Relaxed structures: AgIn4

Films of AgIn4 with (110) faces were cut to different thicknesses. Each has the bulk's composition, and bare surfaces. Indices refer to the conventional cell of the ordered crystal (I4/m). On the cubic axes of the simpler crystal in which Ag and In aren't told apart, (110) is of the type {210}. The in-plane lattice was held at the bulk's, and all atoms relaxed.

The (110) surface of AgIn4 (I4/m), 4.9 Å film, relaxed in PBEsol:
5
Lattice="5.4559 -0.0002 0 -2.1879 4.3691 0 0 0 17.0659" pbc="T T F"
In 0.591 0.296 6.873
In 1.224 3.345 7.341
Ag -1.094 2.185 8.533
In 2.044 1.024 9.725
In 2.677 4.073 10.193

The (110) surface of AgIn4 (I4/m), 4.9 Å film, relaxed in r2SCAN:
5
Lattice="5.5165 0.0231 0 -2.1935 4.3804 0 0 0 17.0659" pbc="T T F"
In 0.592 0.296 6.842
In 1.253 3.367 7.326
Ag -1.097 2.19 8.533
In 2.07 1.037 9.739
In 2.731 4.107 10.224

The (110) surface of AgIn4 (I4/m), 9.8 Å film, relaxed in PBEsol:
10
Lattice="5.4559 -0.0002 0 -2.1879 4.3691 0 0 0 21.9444" pbc="T T F"
In 0.551 0.276 6.979
In 1.169 3.318 7.015
Ag -0.567 2.449 9.086
In 2.2 1.102 9.438
In 2.634 4.052 10.012
In -0.46 2.502 11.932
In 2.162 1.082 12.506
Ag 2.741 4.105 12.859
In 1.005 3.235 14.93
In 3.811 1.908 14.966

The (110) surface of AgIn4 (I4/m), 9.8 Å film, relaxed in r2SCAN:
10
Lattice="5.5165 0.0231 0 -2.1935 4.3804 0 0 0 21.9444" pbc="T T F"
In 0.624 0.312 6.905
In 1.239 3.36 6.941
Ag -0.423 2.527 9.169
In 2.271 1.137 9.438
In 2.738 4.11 9.899
In -0.511 2.483 12.045
In 2.149 1.076 12.507
Ag 2.649 4.066 12.776
In 3.796 1.901 15.039
In 0.987 3.234 15.004

The (110) surface of AgIn4 (I4/m), 14.6 Å film, relaxed in PBEsol:
15
Lattice="5.4559 -0.0002 0 -2.1879 4.3691 0 0 0 26.8229" pbc="T T F"
In 0.173 2.819 6.683
In 2.788 4.128 7.293
In 1.799 0.901 9.019
Ag -1.086 2.189 9.153
In 2.287 3.877 10.5
In -0.366 2.549 11.837
In 2.36 1.182 12.228
Ag 0 0 13.411
In 0.908 3.187 14.595
In 3.634 1.82 14.985
In 0.981 0.491 16.323
Ag 4.354 2.18 17.67
In 1.469 3.468 17.804
In 0.48 0.24 19.53
In 3.095 1.55 20.139

The (110) surface of AgIn4 (I4/m), 14.6 Å film, relaxed in r2SCAN:
15
Lattice="5.5165 0.0231 0 -2.1935 4.3804 0 0 0 26.8229" pbc="T T F"
In 0.196 2.837 6.595
In 2.853 4.168 7.18
In 1.816 0.909 8.934
Ag -1.078 2.199 9.103
In 2.287 3.885 10.415
In -0.363 2.558 11.824
In 2.394 1.199 12.202
Ag 0 0 13.411
In 0.929 3.205 14.621
In 3.685 1.846 14.998
In 1.036 0.519 16.408
Ag 4.401 2.204 17.72
In 1.507 3.494 17.889
In 0.47 0.235 19.643
In 3.127 1.566 20.228

The (110) surface of AgIn4 (I4/m), 19.5 Å film, relaxed in PBEsol:
20
Lattice="5.4559 -0.0002 0 -2.1879 4.3691 0 0 0 31.7014" pbc="T T F"
In 0.757 0.379 6.718
In 1.396 3.431 6.874
Ag -0.645 2.409 8.589
In 2.284 1.144 9.301
In 2.773 4.121 9.897
In 0.07 2.767 11.382
In 2.9 1.452 12.505
Ag 0.178 0.089 12.66
In 1.258 3.362 14.315
In 0.795 0.398 15.427
In 3.567 1.786 16.275
In 0.916 3.191 17.386
Ag 4.184 2.095 19.042
In 1.462 0.732 19.196
In 2.104 3.786 20.32
In -0.599 2.432 21.804
In 2.078 1.041 22.401
Ag 2.819 4.144 23.112
In 0.778 3.122 24.827
In 3.605 1.805 24.984
